Relaxed structures: MgYAuGa

A uniaxial stress strained MgYAuGa along [110]. Positive strain is tensile. The atoms and the rest of the lattice relaxed, so that the only stress is the imposed one.

MgYAuGa (F-43m), relaxed in r2SCAN+SOC (our DFT code):
{"group": "F-43m", "cell": {"a": 6.868}, "sites": [["Au", "4d", 0.25, 0.25, 0.75], ["Ga", "4c", 0.25, 0.25, 0.25], ["Mg", "4b", 0, 0, 0.5], ["Y", "4a", 0, 0, 0]]}

MgYAuGa (F-43m), relaxed in TM (VASP):
{"group": "F-43m", "cell": {"a": 6.833}, "sites": [["Au", "4c", 0.25, 0.25, 0.25], ["Ga", "4d", 0.25, 0.25, 0.75], ["Mg", "4b", 0, 0, 0.5], ["Y", "4a", 0, 0, 0]]}

MgYAuGa (F-43m), -1% uniaxial strain along [110], relaxed in r2SCAN (our DFT code):
{"group": "Imm2", "cell": {"a": 4.816, "b": 4.87, "c": 6.914}, "sites": [["Au", "2b", 0, 0.5, 0.752], ["Ga", "2b", 0, 0.5, 0.2485], ["Mg", "2a", 0, 0, 0.4999], ["Y", "2a", 0, 0, 0.9997]]}

MgYAuGa (F-43m), -1% uniaxial strain along [110], relaxed in PBEsol (our DFT code):
{"group": "Imm2", "cell": {"a": 4.776, "b": 4.827, "c": 6.86}, "sites": [["Au", "2b", 0, 0.5, 0.7517], ["Ga", "2b", 0, 0.5, 0.2487], ["Mg", "2a", 0, 0, 0.4999], ["Y", "2a", 0, 0, 0.9998]]}

MgYAuGa (F-43m), -1% uniaxial strain along [110], relaxed in LDA (GPAW):
{"group": "Imm2", "cell": {"a": 4.722, "b": 4.769, "c": 6.791}, "sites": [["Au", "2b", 0, 0.5, 0.2484], ["Ga", "2b", 0, 0.5, 0.7513], ["Mg", "2a", 0, 0, 0.5001], ["Y", "2a", 0, 0, 0.0002]]}

MgYAuGa (F-43m), -1% uniaxial strain along [110], relaxed in r2SCAN+SOC (our DFT code):
{"group": "Imm2", "cell": {"a": 4.808, "b": 4.862, "c": 6.908}, "sites": [["Au", "2b", 0, 0.5, 0.7521], ["Ga", "2b", 0, 0.5, 0.2483], ["Mg", "2a", 0, 0, 0.4998], ["Y", "2a", 0, 0, 0.9997]]}

MgYAuGa (F-43m), -1% uniaxial strain along [110], relaxed in HSE06 (our DFT code):
{"group": "Imm2", "cell": {"a": 4.827, "b": 4.878, "c": 6.936}, "sites": [["Au", "2b", 0, 0.5, 0.2482], ["Ga", "2b", 0, 0.5, 0.7514], ["Mg", "2a", 0, 0, 0.5002], ["Y", "2a", 0, 0, 0.0003]]}

MgYAuGa (F-43m), +1% uniaxial strain along [110], relaxed in r2SCAN (our DFT code):
{"group": "Imm2", "cell": {"a": 4.858, "b": 4.913, "c": 6.845}, "sites": [["Au", "2b", 0, 0.5, 0.752], ["Ga", "2b", 0, 0.5, 0.2485], ["Mg", "2a", 0, 0, 0.4998], ["Y", "2a", 0, 0, 0.9997]]}

MgYAuGa (F-43m), +1% uniaxial strain along [110], relaxed in PBEsol (our DFT code):
{"group": "Imm2", "cell": {"a": 4.821, "b": 4.872, "c": 6.786}, "sites": [["Au", "2b", 0, 0.5, 0.2483], ["Ga", "2b", 0, 0.5, 0.7513], ["Mg", "2a", 0, 0, 0.5001], ["Y", "2a", 0, 0, 0.0002]]}

MgYAuGa (F-43m), +1% uniaxial strain along [110], relaxed in r2SCAN+SOC (our DFT code):
{"group": "Imm2", "cell": {"a": 4.851, "b": 4.905, "c": 6.833}, "sites": [["Au", "2b", 0, 0.5, 0.7522], ["Ga", "2b", 0, 0.5, 0.2483], ["Mg", "2a", 0, 0, 0.4998], ["Y", "2a", 0, 0, 0.9997]]}

MgYAuGa (F-43m), +1% uniaxial strain along [110], relaxed in HSE06 (our DFT code):
{"group": "Imm2", "cell": {"a": 4.871, "b": 4.924, "c": 6.858}, "sites": [["Au", "2b", 0, 0.5, 0.2479], ["Ga", "2b", 0, 0.5, 0.7517], ["Mg", "2a", 0, 0, 0.5002], ["Y", "2a", 0, 0, 0.0003]]}

MgYAuGa (F-43m), +2% uniaxial strain along [110], relaxed in r2SCAN (our DFT code):
{"group": "Imm2", "cell": {"a": 4.854, "b": 4.961, "c": 6.81}, "sites": [["Au", "2b", 0, 0.5, 0.754], ["Ga", "2b", 0, 0.5, 0.247], ["Mg", "2a", 0, 0, 0.4996], ["Y", "2a", 0, 0, 0.9993]]}

MgYAuGa (F-43m), +2% uniaxial strain along [110], relaxed in PBEsol (our DFT code):
{"group": "Imm2", "cell": {"a": 4.82, "b": 4.92, "c": 6.748}, "sites": [["Au", "2b", 0, 0.5, 0.7533], ["Ga", "2b", 0, 0.5, 0.2474], ["Mg", "2a", 0, 0, 0.4998], ["Y", "2a", 0, 0, 0.9995]]}

MgYAuGa (F-43m), +2% uniaxial strain along [110], relaxed in LDA (GPAW):
{"group": "Imm2", "cell": {"a": 4.767, "b": 4.865, "c": 6.663}, "sites": [["Au", "2b", 0, 0.5, 0.7535], ["Ga", "2b", 0, 0.5, 0.2473], ["Mg", "2a", 0, 0, 0.4997], ["Y", "2a", 0, 0, 0.9995]]}

MgYAuGa (F-43m), +2% uniaxial strain along [110], relaxed in r2SCAN+SOC (our DFT code):
{"group": "Imm2", "cell": {"a": 4.844, "b": 4.954, "c": 6.802}, "sites": [["Au", "2b", 0, 0.5, 0.7545], ["Ga", "2b", 0, 0.5, 0.2465], ["Mg", "2a", 0, 0, 0.4995], ["Y", "2a", 0, 0, 0.9994]]}

MgYAuGa (F-43m), +2% uniaxial strain along [110], relaxed in HSE06 (our DFT code):
{"group": "Imm2", "cell": {"a": 4.869, "b": 4.973, "c": 6.818}, "sites": [["Au", "2b", 0, 0.5, 0.7544], ["Ga", "2b", 0, 0.5, 0.2465], ["Mg", "2a", 0, 0, 0.4996], ["Y", "2a", 0, 0, 0.9995]]}

MgYAuGa (F-43m), +2% uniaxial strain along [110], other dimensions held, relaxed in r2SCAN (our DFT code):
{"group": "Imm2", "cell": {"a": 4.864, "b": 4.961, "c": 6.879}, "sites": [["Au", "2b", 0, 0.5, 0.7536], ["Ga", "2b", 0, 0.5, 0.2473], ["Mg", "2a", 0, 0, 0.4996], ["Y", "2a", 0, 0, 0.9994]]}

MgYAuGa (F-43m), +2% uniaxial strain along [110], other dimensions held, relaxed in HSE06 (our DFT code):
{"group": "Imm2", "cell": {"a": 4.875, "b": 4.973, "c": 6.895}, "sites": [["Au", "2b", 0, 0.5, 0.754], ["Ga", "2b", 0, 0.5, 0.2469], ["Mg", "2a", 0, 0, 0.4996], ["Y", "2a", 0, 0, 0.9995]]}

MgYAuGa (F-43m), +2% uniaxial strain along [110], other dimensions held, relaxed in PBEsol (SIESTA):
{"group": "Imm2", "cell": {"a": 4.821, "b": 4.918, "c": 6.818}, "sites": [["Au", "2b", 0, 0.5, 0.7526], ["Ga", "2b", 0, 0.5, 0.2479], ["Mg", "2a", 0, 0, 0.5], ["Y", "2a", 0, 0, 0.9995]]}
